Crystal record: ZrAu2Ga (Fm-3m)

ZrAu2Ga was derived from ZrCu2Ga (Fm-3m) by replacing Cu by Au.

Our DFT code relaxed the cell in r2SCAN, with our DFT code's soft PAW datasets, plane waves to 500 eV, Gaussian smearing of 0.1 eV. A copy was also relaxed with the hybrid HSE06 (our DFT code).

Computing times, on virtual CPUs of a shared AMD EPYC server
Method | k-points | One run
r2SCAN (our DFT code) | 11×11×11 | 28 s on 1 CPU
r2SCAN (VASP) | 11×11×11 | not given
MS-PBEl (VASP) | 11×11×11 | not given
r2SCAN (our DFT code, second run) | 11×11×11 | 15 s on 1 CPU
HSE06 (our DFT code) | 9×9×9 | 25 s on 6 CPUs
HISS+SOC (our DFT code) | 9×9×9 | 95 s on 16 CPUs
One run is the wall time to compute the 4-atom cell from scratch, at fixed geometry with those k-points, plus any analysis of its bands, orbitals and charges, which differs between methods.

The plasma energy is the unscreened one, from the bands' slopes on the Fermi surface, which was sampled on a fine grid of its own, and not on the k-mesh. It is not the plasmon's energy, which is shifted by transitions between bands. Among metals that have been measured, Drude fits to optical data mostly come within 10% of such values for simple and noble metals. They are up to about 40% lower for transition metals and their compounds, and lower still for strongly correlated ones. Spin-orbit coupling can matter with Au: in tests on metals with 5d elements, it lowered the plasma energy by 5% typically and 17% at most. The product ρλ of resistivity and mean free path follows from the Fermi surface alone, which was sampled on a fine grid of its own, and not on the k-mesh. It assumes one mean free path λ for all electrons, and gives neither ρ nor λ by itself. The smaller it is, the less resistivity a thin film's or wire's surfaces add. As a guide to real films it is rough: among metals that have been measured, fits to resistivity against thickness match it for some, and are larger for most, at times tenfold. Spin-orbit coupling can matter with Au: in tests on W and Pt, it raised ρλ by 10 to 25%. HSE06 tends to make a metal's bands too wide and its moments too large, so a GGA is often nearer to measurement.

The crystal is cubic (Fm-3m). Its primitive cell in extended XYZ format, in Å:
4
Lattice="0 3.31 3.31 3.31 0 3.31 3.31 3.31 0" pbc="T T T"
Au 1.655 1.655 1.655
Au 4.965 4.965 4.965
Ga 3.31 3.31 3.31
Zr 0 0 0

Method | Formation energy (eV/atom) | Volume per atom (Å³) | Drude plasma energy (mean over directions), in eV | Resistivity times mean free path, ρλ (mean over directions), in 10⁻¹⁶ Ω m²
r2SCAN | −0.467 | 18.13 | 5.65 | 13.3
HSE06 | −0.481 | 18.09 | n/a | n/a

It has no band gap in r2SCAN. It has none in HSE06 or HISS+SOC either.

At 0 K, PBEsol in our DFT code finds an imaginary vibration in a supercell of 256 atoms, which may only come from too few k-points, though HSE06 finds no imaginary vibration at the zone centre.